Pt3Fe3Co2 (P-4m2)

This crystal was derived from Mn3Fe3Co2 (P-4m2; itself made from Fe3Co by substitution) by replacing Mn by Pt.

Our DFT code relaxed the cell in PBEsol, with our DFT code's soft PAW datasets, plane waves to 420 eV, Gaussian smearing of 0.1 eV. That geometry also served for r2SCAN (our DFT code) and LDA (VASP). A copy was also relaxed with the machine-learned potential PET-OMat-S.

Computing times, on virtual CPUs of a shared Intel Xeon (Granite Rapids) server
Method | k-points | One run
PBEsol (our DFT code) | 9×9×7 | 2.6 min on 4 CPUs
LDA (VASP) | 9×9×7 | not given
r2SCAN (our DFT code) | 9×9×7 | 5.2 min on 2 CPUs
PET-OMat-S | n/a | under 1 s on 1 CPU
One run is the wall time to compute the 8-atom cell from scratch, at fixed geometry with those k-points, plus any analysis of its bands, orbitals and charges, which differs between methods.

The cell's proportions changed by 44% as it relaxed. The density of states is a broadened average over interpolated bands, and can be 20% or more from the value at the Fermi level itself. The spins were started parallel, and another order may lie lower.

Property | Method and value
Formation energy (eV/atom) | PBEsol gives −0.088, PET-OMat-S gives −0.115
Spin moment per atom (μB) | PBEsol gives 1.59, r2SCAN gives 1.75, LDA gives 1.51
Volume per atom (Å³) | PBEsol gives 12.71, PET-OMat-S gives 13.20
Bulk modulus (GPa) | PET-OMat-S gives 138
Density of states at E_F (states/eV per atom) | PBEsol gives 0.92, r2SCAN gives 0.65, LDA gives 1.14

It has no band gap in PBEsol, and the states at the Fermi level are mainly Co d, Fe d and Pt d.

At 0 K, PET-OMat-S finds no imaginary vibration in a supercell of 32 atoms.

The crystal is tetragonal (P-4m2). Its primitive cell in fractional coordinates:
a, b, c = 3.678, 3.678, 7.513 Å; α, β, γ = 90°, 90°, 90°
Pt 0.5 0.5 0
Pt 0 0.5 0.2597
Pt 0.5 0 0.7403
Fe 0.5 0 0.2504
Fe 0.5 0.5 0.5
Fe 0 0.5 0.7496
Co 0 0 0
Co 0 0 0.5